Computed properties of Fe4MnPdPt2Ni8 (Fmm2)

Fe4MnPdPt2Ni8 was built from Fe2CoPtNi4 (Pmm2; itself made from Ni3Fe by substitution) by replacing Co by Pd, then replacing 50% of the Pd by Mn in an ordered pattern.

How was it computed?
We optimised the atoms and lattice with plane-wave PBEsol in VASP, keeping the symmetry. For comparison we relaxed it with the machine-learned potential PET-OMat-S.

Computing times, on virtual CPUs of a shared Intel Xeon server
Method | k-points | One run
PBEsol (VASP) | 6×6×6 | 3.5 min on 16 CPUs
PET-OMat-S | n/a | under 1 s on 1 CPU
One run is the wall time to compute the 16-atom cell from scratch, at fixed geometry with those k-points, plus any analysis of its bands, orbitals and charges, which differs between methods.

The formation energy's elemental references include antiferromagnetic fcc Mn. The spins were started parallel, and another order may lie lower.

Where are the atoms?
The crystal is orthorhombic (Fmm2). Its primitive cell in POSCAR format:
Fe4MnPdPt2Ni8
1.0
-3.6136 0 3.607
3.6136 0 3.607
0 7.2029 -3.607
Fe Mn Pd Ni Pt
4 1 1 8 2
Direct
0.9951 0.9951 0.9904
0.4953 0.4953 0.9904
0.7514 0.7514 0.5097
0.2584 0.2584 0.5097
0.8702 0.8702 0.2404
0.3685 0.3685 0.2371
0.1304 0.1304 0.7608
0.6301 0.6301 0.7602
0.9907 0.5032 0.9939
0.5032 0.9907 0.9939
0.6301 0.1301 0.7601
0.1301 0.6301 0.7601
0.3701 0.8701 0.2402
0.8701 0.3701 0.2402
0.7594 0.2469 0.5063
0.2469 0.7594 0.5063

What does the calculation predict?
Formation energy (eV/atom): PBEsol gives −0.071, PET-OMat-S gives −0.104
Spin moment per atom (μB): PBEsol gives 1.33
Volume per atom (Å³): PBEsol gives 11.74, PET-OMat-S gives 12.21
Bulk modulus (GPa): PET-OMat-S gives 148

It has no band gap in PBEsol, and the states at the Fermi level are mainly Ni d and Fe d.

What is known of its stability?
At 0 K, PET-OMat-S finds no imaginary vibration in a supercell of 64 atoms. Its PBEsol energy of mixing from Fe2PdPtNi4 and Fe2MnPtNi4 in the Pmm2 structure is +5 meV/atom.